Relaxed structures: MgGeP2

Films of MgGeP2 with (010) faces were cut to different thicknesses. Each has the bulk's composition, and bare surfaces. Indices refer to the conventional cell of the ordered crystal (Pna21). The in-plane lattice was held at the bulk's, and all atoms relaxed.

The (010) surface of MgGeP2 (Pna21), 4.1 Å film, relaxed in r2SCAN:
8
Lattice="6.4777 0 0 0 6.7432 0 0 0 15.254" pbc="T T F"
P 3.967 2.7 6.188
P 1.022 0.553 6.681
Ge 3.229 0.897 7.186
Mg 6.163 2.584 7.342
Mg 2.924 4.16 7.912
Ge 6.467 5.846 8.068
P 4.261 6.19 8.573
P 0.728 4.043 9.066

The (010) surface of MgGeP2 (Pna21), 4.1 Å film, relaxed in PBE:
8
Lattice="6.5252 0 0 0 6.8061 0 0 0 15.254" pbc="T T F"
P 4.012 2.713 6.178
P 1.021 0.574 6.658
Ge 3.248 0.9 7.196
Mg 6.205 2.61 7.369
Mg 2.943 4.196 7.885
Ge 6.51 5.906 8.058
P 4.283 6.232 8.596
P 0.75 4.093 9.076

The (010) surface of MgGeP2 (Pna21), 8.2 Å film, relaxed in r2SCAN:
16
Lattice="6.4777 0 0 0 6.7432 0 0 0 19.3352" pbc="T T F"
P 3.827 2.738 6.223
P 0.949 0.345 6.696
Mg 6.219 2.551 6.909
Ge 3.102 0.91 7.184
Mg 3.268 3.874 8.449
P 4.156 6.242 8.629
P 0.722 4.032 8.729
Ge 0.041 6.281 8.67
P 0.722 0.661 10.606
Ge 0.041 2.909 10.665
P 4.156 2.87 10.706
Mg 3.268 0.502 10.886
Ge 3.102 4.282 12.152
Mg 6.219 5.923 12.426
P 0.949 3.717 12.639
P 3.827 6.109 13.113

The (010) surface of MgGeP2 (Pna21), 8.2 Å film, relaxed in PBE:
16
Lattice="6.5252 0 0 0 6.8061 0 0 0 19.3352" pbc="T T F"
P 3.859 2.771 6.197
P 0.953 0.349 6.662
Mg 6.247 2.555 6.926
Ge 3.122 0.927 7.176
Mg 3.299 3.915 8.437
P 4.184 6.299 8.635
P 0.737 4.068 8.715
Ge 0.046 6.341 8.662
P 0.737 0.665 10.62
Ge 0.046 2.938 10.673
P 4.184 2.896 10.7
Mg 3.299 0.512 10.898
Ge 3.122 4.33 12.159
Mg 6.247 5.958 12.409
P 0.953 3.752 12.673
P 3.859 6.174 13.138

The (010) surface of MgGeP2 (Pna21), 12.2 Å film, relaxed in r2SCAN:
24
Lattice="6.4777 0 0 0 6.7432 0 0 0 23.4164" pbc="T T F"
P 3.806 2.855 6.264
P 0.927 0.409 6.707
Mg 6.194 2.617 6.96
Ge 3.083 0.998 7.158
Mg 3.22 3.945 8.513
P 4.156 6.288 8.541
Ge 0.031 6.338 8.686
P 0.683 4.086 8.81
P 0.729 0.72 10.607
Mg 3.275 0.562 10.726
Ge 6.452 2.933 10.723
P 4.108 2.957 10.734
P 0.869 3.786 12.682
Ge 3.214 3.81 12.694
Mg 0.036 6.182 12.69
P 3.968 6.024 12.81
P 3.922 2.658 14.606
Ge 3.27 0.405 14.73
P 0.917 0.455 14.876
Mg 6.459 2.798 14.903
Ge 6.322 5.745 16.259
Mg 2.955 4.126 16.456
P 4.166 6.335 16.709
P 0.567 3.888 17.153

The (010) surface of MgGeP2 (Pna21), 12.2 Å film, relaxed in PBE:
24
Lattice="6.5252 0 0 0 6.8061 0 0 0 23.4164" pbc="T T F"
P 3.837 2.886 6.225
P 0.928 0.41 6.662
Mg 6.22 2.618 6.963
Ge 3.102 1.012 7.134
Mg 3.249 3.982 8.487
P 4.181 6.342 8.529
Ge 0.034 6.395 8.667
P 0.696 4.118 8.784
P 0.742 0.721 10.607
Mg 3.303 0.573 10.719
P 4.137 2.982 10.717
Ge 6.505 2.957 10.718
P 0.875 3.824 12.699
Ge 3.242 3.849 12.699
Mg 0.04 6.233 12.697
P 4.004 6.085 12.809
P 3.959 2.688 14.632
Ge 3.297 0.411 14.75
P 0.919 0.465 14.888
Mg 6.511 2.824 14.929
Ge 6.364 5.794 16.282
Mg 2.958 4.188 16.453
P 4.19 6.396 16.754
P 0.574 3.92 17.191

The (010) surface of MgGeP2 (Pna21), 16.3 Å film, relaxed in r2SCAN:
32
Lattice="6.4777 0 0 0 6.7432 0 0 0 27.4976" pbc="T T F"
P 3.789 2.809 6.273
P 0.917 0.364 6.726
Mg 6.18 2.57 6.951
Ge 3.07 0.957 7.182
Mg 3.213 3.911 8.523
P 4.141 6.258 8.582
Ge 0.019 6.291 8.704
P 0.672 4.038 8.793
P 0.715 0.666 10.629
Ge 6.449 2.881 10.702
Mg 3.266 0.541 10.773
P 4.104 2.94 10.754
P 0.878 3.772 12.63
Ge 3.215 3.799 12.717
Mg 6.476 6.133 12.721
P 3.94 6.016 12.883
P 3.94 2.644 14.615
Ge 3.215 0.427 14.78
Mg 6.476 2.761 14.777
P 0.878 0.401 14.867
Mg 3.266 3.912 16.725
P 4.104 6.312 16.743
Ge 6.449 6.253 16.796
P 0.715 4.037 16.869
P 0.672 0.666 18.705
Ge 0.019 2.92 18.794
P 4.141 2.887 18.915
Mg 3.213 0.539 18.975
Ge 3.07 4.329 20.315
Mg 6.18 5.942 20.546
P 0.917 3.736 20.772
P 3.789 6.18 21.224

The (010) surface of MgGeP2 (Pna21), 16.3 Å film, relaxed in PBE:
32
Lattice="6.5252 0 0 0 6.8061 0 0 0 27.4976" pbc="T T F"
P 3.818 2.841 6.223
P 0.917 0.366 6.666
Mg 6.205 2.573 6.94
Ge 3.087 0.972 7.146
Mg 3.241 3.949 8.485
P 4.165 6.313 8.558
Ge 0.021 6.349 8.67
P 0.684 4.072 8.753
P 0.727 0.669 10.615
Ge 6.501 2.907 10.683
P 4.132 2.966 10.726
Mg 3.292 0.554 10.753
P 0.882 3.813 12.633
Ge 3.243 3.84 12.711
Mg 0.002 6.186 12.712
P 3.976 6.08 12.868
P 3.976 2.677 14.629
Ge 3.243 0.437 14.787
Mg 0.002 2.783 14.786
P 0.882 0.41 14.865
Mg 3.292 3.957 16.745
Ge 6.501 6.31 16.815
P 4.132 6.369 16.771
P 0.727 4.072 16.882
P 0.684 0.669 18.745
Ge 0.021 2.946 18.828
P 4.165 2.91 18.939
Mg 3.241 0.546 19.012
Ge 3.087 4.375 20.351
Mg 6.205 5.976 20.557
P 0.917 3.769 20.831
P 3.818 6.244 21.275
